Relaxed structures: FeSb

Biaxial strain was applied to FeSb in the (001) plane. Positive strain is tensile. The atoms and the rest of the lattice relaxed, so that the only stress is the imposed one.

FeSb (Cmcm), -0.5% biaxial strain in the (001) plane, spin-polarized, relaxed in PBEsol (VASP):
{"group": "Cmcm", "cell": {"a": 3.946, "b": 6.778, "c": 4.996}, "sites": [["Fe", "4a", 0, 0, 0], ["Sb", "4c", 0, 0.3345, 0.25]]}

FeSb (Cmcm), +0.5% biaxial strain in the (001) plane, spin-polarized, relaxed in PBEsol (VASP):
{"group": "Cmcm", "cell": {"a": 3.985, "b": 6.846, "c": 4.96}, "sites": [["Fe", "4a", 0, 0, 0], ["Sb", "4c", 0, 0.3345, 0.25]]}

FeSb (Cmcm), +1% biaxial strain in the (001) plane, spin-polarized, relaxed in PBEsol (VASP):
{"group": "Cmcm", "cell": {"a": 4.005, "b": 6.88, "c": 4.943}, "sites": [["Fe", "4a", 0, 0, 0], ["Sb", "4c", 0, 0.3344, 0.25]]}

FeSb (Cmcm), +1% biaxial strain in the (001) plane, other dimensions held, spin-polarized, relaxed in PBEsol (VASP):
{"group": "Cmcm", "cell": {"a": 4.005, "b": 6.88, "c": 4.977}, "sites": [["Fe", "4a", 0, 0, 0], ["Sb", "4c", 0, 0.3344, 0.25]]}
